SrHoNi2O5 (P4/mmm)

The starting structure is that of BaTbMn2O5 (P4/nmm), with Tb replaced by Ho, Mn replaced by Ni, and Ba replaced by Sr.

VASP relaxed the atoms and the lattice in PBE+U, with PBE PAW potentials (O, Ni_pv, Sr_sv, Ho_3), a 520 eV cutoff, Gaussian smearing of 0.05 eV, U = 6.2 eV on Ni d and 4×4×3 k-points along the computed cell's own vectors. r2SCAN was run once at that geometry, with no U, from the same starting spins. The spins are collinear and spin–orbit coupling is left out, so no moment has an orbital part. An atom's moment is the part within a sphere round it, so the atoms' moments needn't add up to the cell's. In a test, such moments on V to Ni lay typically 0.2 to 0.4 μB from measured ordered moments. In a test, a search of spin orders like the one below ended with antiparallel spins for three in four known antiferromagnets, and with parallel ones for seven in eight ferromagnets.

Computing times, on virtual CPUs of a shared server
Method | k-points | Work | Runs | Total CPU time
PBE+U (VASP) | 4×4×3 | 1 cell of 18 atoms, relaxed | 15 | 3.4 h
r2SCAN (VASP) | 4×4×3 | 1 cell of 18 atoms, fixed geometry | 1 | 26 min
A total includes any relaxation, mostly from another method's geometry, and further runs for band edges, spin states, other properties or references, whose cells and meshes can differ.

The 4f electrons of Ho are frozen in the core, as in Ho³⁺, so no computed moment includes theirs. By Hund's rules the free ion has 10 μB, from spin and orbit together, and a crystal's field can lower that. In a metal, r2SCAN tends to overstate moments. The PBE+U formation energy is against the pure elements, each relaxed by the same method but with no U on Ni. It includes the fitted corrections of Wang et al. (2021) that the Materials Project uses: −0.687 eV for each O and −2.541 eV for each Ni. In a test on known compounds, such values lay typically 0.05 eV per atom from measured enthalpies, and over 0.18 in one case of ten. It doesn't show whether the crystal is stable against other compounds.

The crystal is tetragonal (P4/mmm). Its 18-atom cell in extended XYZ format, in Å:
18
Lattice="5.4199 0 0 0 5.4199 0 0 0 7.5357" pbc="T T T"
O 1.355 4.065 5.182
O 4.065 4.065 5.182
O 1.355 1.355 5.182
O 4.065 1.355 5.182
O 1.355 4.065 2.354
O 4.065 4.065 2.354
O 1.355 1.355 2.354
O 4.065 1.355 2.354
O 0 2.71 0
O 2.71 0 0
Ni 0 2.71 1.952
Ni 2.71 0 5.584
Ni 0 2.71 5.584
Ni 2.71 0 1.952
Sr 0 0 0
Sr 2.71 2.71 0
Ho 0 0 3.768
Ho 2.71 2.71 3.768

Spin moments in μB, without the 4f electrons of Ho, in the same order of atoms:
PBE+U: 0.06 0.06 0.06 0.06 −0.06 −0.06 −0.06 −0.06 0.00 0.00 1.55 −1.55 −1.55 1.55 0.00 0.00 0.00 0.00
r2SCAN: −0.01 −0.01 −0.01 −0.01 0.01 0.01 0.01 0.01 0.00 0.00 1.21 −1.21 −1.21 1.21 0.00 0.00 0.00 0.00

Net spin moment of the 18-atom cell, without the 4f electrons of Ho: PBE+U gives 0.00 μB, r2SCAN gives 0.00 μB
Formation energy: PBE+U gives −2.339 eV/atom
Volume: PBE+U gives 12.30 Å³ per atom

In PBE+U the state given has antiparallel spins that cancel, and no gap or one of under 0.1 eV. Its spins started with sizes of 1 μB on Ni. The crystal was first relaxed from a start with parallel spins, and two other patterns of signs were then tried at that geometry. The lower lay 36 meV per atom of Ni below the first state, so it was relaxed in its turn and is the one given. The first had parallel spins, with a net moment of 6.00 μB for this cell. An order that wasn't tried may lie lower. The relaxation kept the symmetry of the atoms and their starting spins. Any distortions of under 0.02 Å were then averaged out. The crystal started in the space group P4/nmm and ended in P4/mmm. That change may belong to this one state at 0 K, and need not be seen in a sample.